Relaxed structures: HfSc3N4

In HfSc3N4, every Sc atom was replaced by Cr, Zr or In. Each began in the structure of HfSc3N4, and the atoms and the lattice relaxed within its symmetry.

HfIn3N4 (Pm-3m), held on the lattice of HfSc3N4, relaxed in PBEsol (VASP):
{"group": "Pm-3m", "cell": {"a": 4.468}, "sites": [["Hf", "1b", 0.5, 0.5, 0.5], ["In", "3d", 0, 0, 0.5], ["N", "1a", 0, 0, 0], ["N", "3c", 0, 0.5, 0.5]]}
